Computed properties of Sr2CoNiO5 (P4/mmm)

The starting structure is that of Sr2Co2O5 (P4/mmm), with 1/2 of the Co replaced by Ni in one ordered arrangement.

VASP relaxed the cell in PBE, with PBE PAW potentials (O, Co, Ni, Sr_sv), a 520 eV cutoff, Gaussian smearing of 0.1 eV. That geometry also served for TPSS (VASP). A copy was also relaxed with the machine-learned potential SevenNet-0.

Computing times, on virtual CPUs of a shared server
Method | k-points | One run
PBE (VASP) | 6×6×9 | 2.8 min on 2 CPUs
TPSS (VASP) | 6×6×9 | 7 min on 6 CPUs
SevenNet-0 | n/a | under 1 s on 1 CPU
One run is the wall time to compute the 9-atom cell from scratch, at fixed geometry with those k-points, plus any analysis of its bands, orbitals and charges, which differs between methods.

The density of states is a broadened average over interpolated bands, and can be 20% or more from the value at the Fermi level itself. PBE often misses the gap of magnetic compounds like this one. Bulk Sr2CoNiO5 was computed with parallel spins. At its relaxed geometry under PBE, one antiparallel start ends about 100 meV per magnetic atom higher, and no other order was tried.

The crystal is tetragonal (P4/mmm). Its primitive cell in POSCAR format:
Sr2CoNiO5
1.0
5.5275 0 0
0 5.5275 0
0 0 3.6682
O Co Ni Sr
5 1 1 2
Direct
0.7377 0.2623 0.5
0.2623 0.7377 0.5
0 0 0
0.7377 0.7377 0.5
0.2623 0.2623 0.5
0 0 0.5
0.5 0.5 0.5
0.5 0 0
0 0.5 0

Formation energy (eV/atom): PBE gives −1.758
Spin moment per atom (μB): PBE gives 0.45, TPSS gives 0.45
Volume per atom (Å³): PBE gives 12.45, SevenNet-0 gives 12.77
Bulk modulus (GPa): SevenNet-0 gives 99
Density of states within 0.4 eV of E_F (states/eV per atom): PBE gives 0.70, TPSS gives 0.62

It has no band gap in PBE, and the states at the Fermi level are mainly Ni d, Co d and O p.

At 0 K, SevenNet-0 finds no imaginary vibration in a supercell of 72 atoms.